Crystal record: Sc3B2AlN6 (Cm)

This crystal was modelled from In3Ga2AlN6 (Cm; itself made from InN by substitution) by replacing In by Sc, then replacing Ga by B.

Structure relaxed by PBEsol in the program VASP. Relaxed separately: the machine-learned potential MACE-MPA-0.

Computing times, on virtual CPUs of a shared server
Method | k-points | One run
PBEsol (VASP) | 8×8×3 | 4.7 min on 1 CPU
r2SCAN (VASP) | 8×8×3 | 6.8 min on 2 CPUs
MACE-MPA-0 | n/a | under 1 s on 1 CPU
One run is the wall time to compute the 12-atom cell from scratch, at fixed geometry with those k-points, plus any analysis of its bands, orbitals and charges, which differs between methods.

An atom moved by 1.3 Å as the cell relaxed, so its bonds may not be those that it was built with. The cell's proportions changed by 40% as it relaxed. A machine-learned potential finds that this structure, once disturbed, distorts and gains at least 224 meV per atom.

{"space_group": "Cm (No. 8)", "abc_angstrom": [11.789, 3.148, 7.601], "angles": [90, 99.87, 90], "sites": [["N", "2a", 0.8762, 0, 0.2269], ["N", "2a", 0.2676, 0, 0.9349], ["N", "2a", 0.5258, 0, 0.8664], ["N", "2a", 0.8845, 0, 0.5795], ["N", "2a", 0.1316, 0, 0.558], ["N", "2a", 0.6082, 0, 0.2705], ["Al", "2a", 0.0378, 0, 0.7298], ["B", "2a", 0.8801, 0, 0.4022], ["B", "2a", 0.1154, 0, 0.3728], ["Sc", "2a", 0.6973, 0, 0.0447], ["Sc", "2a", 0.2963, 0, 0.6829], ["Sc", "2a", 0.4394, 0, 0.0913]]}

At 0 K, MACE-MPA-0 finds it unstable, with imaginary vibration at the zone centre (down to 610i cm⁻¹).

Property | Method and value
Band gap (eV) | PBEsol gives 1.19
Formation energy (eV/atom) | PBEsol gives −1.218, MACE-MPA-0 gives −1.241
Volume per atom (Å³) | PBEsol gives 11.58, MACE-MPA-0 gives 11.97
Harmonic-mean electron mass (m_e) | PBEsol gives 0.654

In PBEsol the gap is nearly direct; the valence edge is mainly N p. r2SCAN in the program VASP disagrees on the band gap, giving 1.53 eV.